Relaxed structures: CoPt

Films of CoPt with (101) faces were cut to different thicknesses. Each has the bulk's composition, and bare surfaces. The in-plane lattice was held at the bulk's, and all atoms relaxed.

The (101) surface of CoPt (P4/mmm), 6.5 Å film, spin-polarized, relaxed in PBE (VASP):
6
Lattice="4.5975 0 0 0 2.6903 0 0 0 17.3619" pbc="T T F"
Pt 0.758 1.345 6.52
Co 2.978 0 6.574
Co 1.441 0 8.681
Pt 3.74 1.345 8.681
Co 4.502 0 10.788
Pt 2.123 1.345 10.842

The (101) surface of CoPt (P4/mmm), 8.7 Å film, spin-polarized, relaxed in PBE (VASP):
8
Lattice="4.5975 0 0 0 2.6903 0 0 0 19.5428" pbc="T T F"
Pt 0.717 1.345 6.496
Co 2.948 0 6.596
Co 1.455 0 8.616
Pt 3.756 1.345 8.715
Pt 2.145 1.345 10.828
Co 4.446 0 10.927
Co 2.953 0 12.947
Pt 0.586 1.345 13.047

The (101) surface of CoPt (P4/mmm), 10.9 Å film, spin-polarized, relaxed in PBE (VASP):
10
Lattice="4.5975 0 0 0 2.6903 0 0 0 21.7237" pbc="T T F"
Pt 0.721 1.345 6.499
Co 2.943 0 6.59
Co 1.423 0 8.641
Pt 3.724 1.345 8.699
Co 4.46 0 10.862
Pt 2.161 1.345 10.862
Pt 0.599 1.345 13.024
Co 2.9 0 13.083
Co 1.38 0 15.134
Pt 3.602 1.345 15.224

The (101) surface of CoPt (P4/mmm), 13.1 Å film, spin-polarized, relaxed in PBE (VASP):
12
Lattice="4.5975 0 0 0 2.6903 0 0 0 23.9046" pbc="T T F"
Pt 0.735 1.345 6.49
Co 2.961 0 6.596
Co 1.451 0 8.617
Pt 3.755 1.345 8.712
Pt 2.119 1.345 10.833
Co 4.422 0 10.908
Co 2.92 0 12.997
Pt 0.626 1.345 13.072
Pt 3.587 1.345 15.192
Co 1.294 0 15.288
Co 4.381 0 17.309
Pt 2.01 1.345 17.415
